Trigonal ZrHfNb2N4 from first principles

ZrHfNb2N4 was modelled from ZrTaNb2N4 (P3m1; itself made from NbN by substitution) by replacing Ta by Hf.

r2SCAN: meta-GGA DFT (our DFT code), gave the structure
HSE06: hybrid DFT (our DFT code), relaxed for itself

Computing times, on virtual CPUs of a shared AMD EPYC server
Method | k-points | One run
r2SCAN (our DFT code) | 14×14×3 | 58 s on 1 CPU
TPSS (VASP) | 14×14×3 | not given
OFR2 (VASP) | 14×14×3 | not given
HSE06 (our DFT code) | 11×11×3 | 67 s on 4 CPUs
One run is the wall time to compute the 8-atom cell from scratch, at fixed geometry with those k-points, plus any analysis of its bands, orbitals and charges, which differs between methods.

The resistivity is only the part that phonons cause in a perfect, ordered crystal, by the Boltzmann equation with harmonic phonons and no thermal expansion. In tests, half of 74 compounds measured 1.1 to 2 times r2SCAN's value, or 1.2 to 2.1 times PBEsol's, in part from their defects. A quarter measured more, carbides often several times as much, and a few about a third less than was computed. Spin-orbit coupling is left out, and can matter with Hf: in tests with Ta, W, Re, Ir and Pt, leaving it out put the resistivity 4 to 36% low. The mean over directions is the inverse of the mean conductivity, and is near a polycrystal's value. HSE06 tends to make a metal's bands too wide and its moments too large, so a GGA is often nearer to measurement.

data_ZrHfNb2N4
_symmetry_space_group_name_H-M 'P3m1'
_symmetry_Int_Tables_number 156
_cell_length_a 3.064
_cell_length_b 3.064
_cell_length_c 11.036
_cell_angle_alpha 90
_cell_angle_beta 90
_cell_angle_gamma 120
loop_
_atom_site_label
_atom_site_fract_x
_atom_site_fract_y
_atom_site_fract_z
N1 0.3333 0.6667 0.2448
N2 0.3333 0.6667 0.9989
N3 0.3333 0.6667 0.753
N4 0.3333 0.6667 0.5036
Zr1 0 0 0.3776
Nb1 0.6667 0.3333 0.1248
Nb2 0 0 0.8744
Hf1 0.6667 0.3333 0.6229

Property | r2SCAN | HSE06
Formation energy (eV/atom) | −1.564 | −1.484
Volume per atom (Å³) | 11.22 | 11.05
Resistivity from phonons at 300 K (mean over directions), in μΩ cm | 69.4 | n/a

It has no band gap in r2SCAN, and the states at the Fermi level are mainly Nb d, Zr d and Hf d. It has none in HSE06 either.

At 0 K, r2SCAN finds no imaginary vibration in a supercell of 400 atoms.